Relaxed structures: Mn3Pd5

In Mn3Pd5, every Mn atom was replaced by Co or Re. Each began in the structure of Mn3Pd5, and the atoms and the lattice relaxed within its symmetry.

Mn3Pd5 (P2/m), spin-polarized, relaxed in PBEsol:
{"group": "P2/m", "cell": {"a": 5.399, "b": 3.883, "c": 5.4, "beta": 92.49}, "sites": [["Mn", "1a", 0, 0, 0], ["Mn", "2n", 0.2583, 0.5, 0.7427], ["Pd", "1c", 0, 0, 0.5], ["Pd", "1d", 0.5, 0, 0], ["Pd", "1g", 0.5, 0, 0.5], ["Pd", "2n", 0.2362, 0.5, 0.2372]]}

Mn3Pd5 (P2/m), spin-polarized, relaxed in r2SCAN:
{"group": "P2/m", "cell": {"a": 5.463, "b": 3.994, "c": 5.465, "beta": 94.25}, "sites": [["Mn", "1a", 0, 0, 0], ["Mn", "2n", 0.2666, 0.5, 0.7339], ["Pd", "1c", 0, 0, 0.5], ["Pd", "1d", 0.5, 0, 0], ["Pd", "1g", 0.5, 0, 0.5], ["Pd", "2n", 0.2316, 0.5, 0.2324]]}

Re3Pd5 (Cmmm), relaxed in r2SCAN:
{"group": "Cmmm", "cell": {"a": 7.675, "b": 8.053, "c": 3.801}, "sites": [["Pd", "2b", 0, 0.5, 0], ["Pd", "4e", 0.25, 0.25, 0], ["Pd", "4j", 0, 0.2541, 0.5], ["Re", "2a", 0, 0, 0], ["Re", "4h", 0.2331, 0, 0.5]]}

Re3Pd5 (P2/m), held on the lattice of Mn3Pd5, relaxed in PBEsol:
{"group": "P2/m", "cell": {"a": 5.399, "b": 3.883, "c": 5.4, "beta": 92.49}, "sites": [["Pd", "1c", 0, 0, 0.5], ["Pd", "1d", 0.5, 0, 0], ["Pd", "1g", 0.5, 0, 0.5], ["Pd", "2n", 0.2558, 0.5, 0.2558], ["Re", "1a", 0, 0, 0], ["Re", "2n", 0.2343, 0.5, 0.7658]]}

Re3Pd5 (P2/m), held on the lattice of Mn3Pd5, relaxed in r2SCAN:
{"group": "P2/m", "cell": {"a": 5.464, "b": 3.994, "c": 5.465, "beta": 94.27}, "sites": [["Pd", "1c", 0, 0, 0.5], ["Pd", "1d", 0.5, 0, 0], ["Pd", "1g", 0.5, 0, 0.5], ["Pd", "2n", 0.2635, 0.5, 0.2635], ["Re", "1a", 0, 0, 0], ["Re", "2n", 0.2229, 0.5, 0.7771]]}
